Orthorhombic MgPb2Sn2Te5 from first principles

This crystal was derived from MgPb2Sn2Se5 (Imm2; itself made from PbSe by substitution) by replacing Se by Te.

How was it computed?
r2SCAN: meta-GGA DFT (our DFT code), gave the structure
HSE06: hybrid DFT (VASP), at the r2SCAN geometry
PBEsol: plane-wave DFT (our DFT code), relaxed for itself

Computing times, on virtual CPUs of a shared AMD EPYC server
Method | k-points | One run
r2SCAN (our DFT code) | 6×6×6 | 3 min on 1 CPU
PBEsol (our DFT code) | 6×6×6 | 2 min on 1 CPU
r2SCAN+rVV10+SOC (our DFT code) | 6×6×6 | 2.1 min on 4 CPUs
TM (VASP) | 6×6×6 | not given
M06-SX (VASP) | 3×3×3 | not given
HSE06 (VASP) | 3×3×3 | not given
One run is the wall time to compute the 10-atom cell from scratch, at fixed geometry with those k-points, plus any analysis of its bands, orbitals and charges, which differs between methods.

Spin-orbit coupling is left out of the properties listed below, though the crystal holds Pb and Te.

Where are the atoms?
The crystal is orthorhombic (Imm2). Its primitive cell in POSCAR format:
MgPb2Sn2Te5
1.0
-4.4843 0 0
0 6.401 0
2.2422 -3.2005 -11.2545
Mg Te Sn Pb
1 5 2 2
Direct
0.401 0.401 0.8021
0.8125 0.3125 0.625
0.1955 0.6955 0.3911
0.5992 0.0992 0.1984
0.9925 0.4925 0.9849
0.4024 0.9024 0.8048
0.9979 0.9979 0.9958
0.5968 0.5968 0.1936
0.801 0.801 0.6019
0.2012 0.2012 0.4024

What is known of its stability?
At 0 K, r2SCAN finds it unstable, with imaginary vibration at the zone centre (down to 49i cm⁻¹), though PBEsol finds no imaginary vibration at the zone centre.

What does the calculation predict?
Property | Method and value
Band gap (eV) | r2SCAN gives 0.43, HSE06 gives 0.56, PBEsol gives 0.19
Formation energy (eV/atom) | r2SCAN gives −0.486, PBEsol gives −0.415
Volume per atom (Å³) | r2SCAN gives 32.31, PBEsol gives 31.12
Bulk modulus (GPa) | PBEsol gives 46
Harmonic-mean electron mass (m_e) | r2SCAN gives 0.222
Harmonic-mean hole mass (m_e) | r2SCAN gives 0.17

In r2SCAN the gap is indirect; the valence edge is mainly Te p and Sn s; the conduction edge is mainly Mg s, Pb p and Sn p.